Relaxed structures: Cd3Zn5S4Se4

In Cd3Zn5S4Se4, every Zn atom was replaced by Be, Mg or Hg. Each began in the structure of Cd3Zn5S4Se4, and the atoms and the lattice relaxed within its symmetry.

Cd3Zn5S4Se4 (P3m1), relaxed in r2SCAN:
{"group": "P3m1", "cell": {"a": 4.014, "c": 26.651}, "sites": [["Cd", "1b", "1/3", "2/3", 0.1377], ["Cd", "1b", "1/3", "2/3", 0.7404], ["Cd", "1c", "2/3", "1/3", 0.8826], ["S", "1b", "1/3", "2/3", 0.2326], ["S", "1c", "2/3", "1/3", 0.3464], ["S", "1c", "2/3", "1/3", 0.7042], ["S", "1c", "2/3", "1/3", 0.9775], ["Se", "1a", 0, 0, 0.0946], ["Se", "1a", 0, 0, 0.5863], ["Se", "1b", "1/3", "2/3", 0.4638], ["Se", "1b", "1/3", "2/3", 0.8391], ["Zn", "1a", 0, 0, 0.0029], ["Zn", "1a", 0, 0, 0.4946], ["Zn", "1b", "1/3", "2/3", 0.3719], ["Zn", "1c", "2/3", "1/3", 0.2587], ["Zn", "1c", "2/3", "1/3", 0.6171]]}

Cd3Be5S4Se4 (P3m1), relaxed in PBEsol:
{"group": "P3m1", "cell": {"a": 3.733, "c": 25.442}, "sites": [["Be", "1a", 0, 0, 0.0079], ["Be", "1a", 0, 0, 0.4905], ["Be", "1b", "1/3", "2/3", 0.3755], ["Be", "1c", "2/3", "1/3", 0.2694], ["Be", "1c", "2/3", "1/3", 0.6056], ["Cd", "1b", "1/3", "2/3", 0.1474], ["Cd", "1b", "1/3", "2/3", 0.7326], ["Cd", "1c", "2/3", "1/3", 0.8872], ["S", "1b", "1/3", "2/3", 0.2447], ["S", "1c", "2/3", "1/3", 0.3514], ["S", "1c", "2/3", "1/3", 0.6864], ["S", "1c", "2/3", "1/3", 0.9848], ["Se", "1a", 0, 0, 0.0941], ["Se", "1a", 0, 0, 0.5772], ["Se", "1b", "1/3", "2/3", 0.4623], ["Se", "1b", "1/3", "2/3", 0.8334]]}

Cd3Mg5S4Se4 (P3m1), relaxed in PBEsol:
{"group": "P3m1", "cell": {"a": 4.144, "c": 26.965}, "sites": [["Cd", "1b", "1/3", "2/3", 0.1326], ["Cd", "1b", "1/3", "2/3", 0.7457], ["Cd", "1c", "2/3", "1/3", 0.8807], ["Mg", "1a", 0, 0, 0.4963], ["Mg", "1a", 0, 0, 0.9995], ["Mg", "1b", "1/3", "2/3", 0.3678], ["Mg", "1c", "2/3", "1/3", 0.2518], ["Mg", "1c", "2/3", "1/3", 0.6245], ["S", "1b", "1/3", "2/3", 0.2261], ["S", "1c", "2/3", "1/3", 0.3423], ["S", "1c", "2/3", "1/3", 0.7153], ["S", "1c", "2/3", "1/3", 0.9743], ["Se", "1a", 0, 0, 0.095], ["Se", "1a", 0, 0, 0.5918], ["Se", "1b", "1/3", "2/3", 0.4633], ["Se", "1b", "1/3", "2/3", 0.8433]]}

Cd3Hg5S4Se4 (P3m1), relaxed in PBEsol:
{"group": "P3m1", "cell": {"a": 4.232, "c": 27.651}, "sites": [["Cd", "1b", "1/3", "2/3", 0.1278], ["Cd", "1b", "1/3", "2/3", 0.7498], ["Cd", "1c", "2/3", "1/3", 0.8789], ["Hg", "1a", 0, 0, 0.4995], ["Hg", "1a", 0, 0, 0.9983], ["Hg", "1b", "1/3", "2/3", 0.3678], ["Hg", "1c", "2/3", "1/3", 0.2472], ["Hg", "1c", "2/3", "1/3", 0.6307], ["S", "1b", "1/3", "2/3", 0.2192], ["S", "1c", "2/3", "1/3", 0.3399], ["S", "1c", "2/3", "1/3", 0.7225], ["S", "1c", "2/3", "1/3", 0.97], ["Se", "1a", 0, 0, 0.0944], ["Se", "1a", 0, 0, 0.5949], ["Se", "1b", "1/3", "2/3", 0.4642], ["Se", "1b", "1/3", "2/3", 0.8452]]}
